HfZrPt2GaBi (I-4)

HfZrPt2GaBi was modelled from Zr2Pt2GaBi (I-42d) by replacing 50% of the Zr by Hf in an ordered pattern.

Structure relaxed by HSE06 in our DFT code. Relaxed separately: r2SCAN (our DFT code), the machine-learned potential PET-OMAD-S and r2SCAN+D3(BJ)-ATM (our DFT code).

Computing times, on virtual CPUs of a shared AMD EPYC server
Method | k-points | One run
HSE06 (our DFT code) | 5×5×5 | 92 s on 8 CPUs
r2SCAN (our DFT code) | 5×5×5 | 2.6 min on 1 CPU
r2SCAN+D3(BJ)-ATM (our DFT code) | 5×5×5 | 83 s on 1 CPU
TASK (GPAW) | 5×5×5 | not given
DD-RSH-CAM (our DFT code) | 3×3×3 | 1.9 min on 2 CPUs
PET-OMAD-S | n/a | under 1 s on 1 CPU
One run is the wall time to compute the 12-atom cell from scratch, at fixed geometry with those k-points, plus any analysis of its bands, orbitals and charges, which differs between methods. One run of DD-RSH-CAM (our DFT code) leaves out the run for its permittivity.

Spin-orbit coupling is left out of the properties listed below, though the crystal holds Bi and Pt.

data_HfZrPt2GaBi
_symmetry_space_group_name_H-M 'I-4'
_symmetry_Int_Tables_number 82
_cell_length_a 6.33
_cell_length_b 6.33
_cell_length_c 12.616
_cell_angle_alpha 90
_cell_angle_beta 90
_cell_angle_gamma 90
loop_
_atom_site_label
_atom_site_fract_x
_atom_site_fract_y
_atom_site_fract_z
Ga1 0 0.5 0.25
Ga2 0 0 0
Hf1 0 0.5 0.0061
Zr1 0 0 0.244
Pt1 0.2506 0.263 0.3758
Bi1 0.5 0 0.25
Bi2 0 0 0.5

At 0 K, PET-OMAD-S finds no imaginary vibration at the zone centre.

Property | Method and value
Band gap (eV) | HSE06 gives 1.21, r2SCAN gives 1.02, r2SCAN+D3(BJ)-ATM gives 1.03
Formation energy (eV/atom) | HSE06 gives −1.043, r2SCAN gives −0.960, PET-OMAD-S gives −0.842, r2SCAN+D3(BJ)-ATM gives −0.958
Volume per atom (Å³) | HSE06 gives 21.06, r2SCAN gives 21.19, PET-OMAD-S gives 20.80, r2SCAN+D3(BJ)-ATM gives 21.02
Bulk modulus (GPa) | PET-OMAD-S gives 137
Harmonic-mean electron mass (m_e) | HSE06 gives 0.676, r2SCAN gives 0.770, r2SCAN+D3(BJ)-ATM gives 0.770
Harmonic-mean hole mass (m_e) | HSE06 gives 0.38, r2SCAN gives 0.39, r2SCAN+D3(BJ)-ATM gives 0.40

In HSE06 the gap is direct.